Relaxed structures: Sc2MnPt9

The Sc and Mn atoms of Sc2MnPt9 were arranged in different patterns on the sites that they share. All patterns used one cell of 24 atoms with 6 of these sites, and the atoms and the lattice relaxed.

Sc2MnPt9 (P4/mmm), spin-polarized, relaxed in r2SCAN:
{"group": "P4/mmm", "cell": {"a": 3.961, "c": 11.853}, "sites": [["Mn", "1a", 0, 0, 0], ["Pt", "1c", 0.5, 0.5, 0], ["Pt", "2e", 0, 0.5, 0.5], ["Pt", "2h", 0.5, 0.5, 0.3319], ["Pt", "4i", 0, 0.5, 0.1633], ["Sc", "2g", 0, 0, 0.3307]]}

Sc2MnPt9 (I4/mmm), I4/mmm order with 67% unlike pairs, spin-polarized, not the ground state, relaxed in PBEsol:
{"group": "I4/mmm", "cell": {"a": 5.557, "c": 23.548}, "sites": [["Mn", "4e", 0, 0, 0.3316], ["Pt", "4c", 0, 0.5, 0], ["Pt", "8f", 0.25, 0.25, 0.25], ["Pt", "8g", 0, 0.5, 0.1671], ["Pt", "16m", 0.248, 0.248, 0.4156], ["Sc", "2a", 0, 0, 0], ["Sc", "2b", 0, 0, 0.5], ["Sc", "4e", 0, 0, 0.1666]]}

Sc2MnPt9 (I4/mmm), I4/mmm order with 56% unlike pairs, spin-polarized, relaxed in r2SCAN:
{"group": "I4/mmm", "cell": {"a": 5.602, "c": 23.705}, "sites": [["Mn", "4e", 0, 0, 0.4167], ["Pt", "4d", 0, 0.5, 0.25], ["Pt", "8g", 0, 0.5, 0.0829], ["Pt", "8h", 0.2469, 0.2469, 0.5], ["Pt", "16m", 0.2486, 0.2486, 0.3341], ["Sc", "4e", 0, 0, 0.0822], ["Sc", "4e", 0, 0, 0.2487]]}

Sc2MnPt9 (I4/mmm), I4/mmm order with 56% unlike pairs, spin-polarized, relaxed in PBEsol:
{"group": "I4/mmm", "cell": {"a": 5.555, "c": 23.553}, "sites": [["Mn", "4e", 0, 0, 0.4167], ["Pt", "4d", 0, 0.5, 0.25], ["Pt", "8g", 0, 0.5, 0.0828], ["Pt", "8h", 0.246, 0.246, 0.5], ["Pt", "16m", 0.2482, 0.2482, 0.3344], ["Sc", "4e", 0, 0, 0.0822], ["Sc", "4e", 0, 0, 0.2488]]}
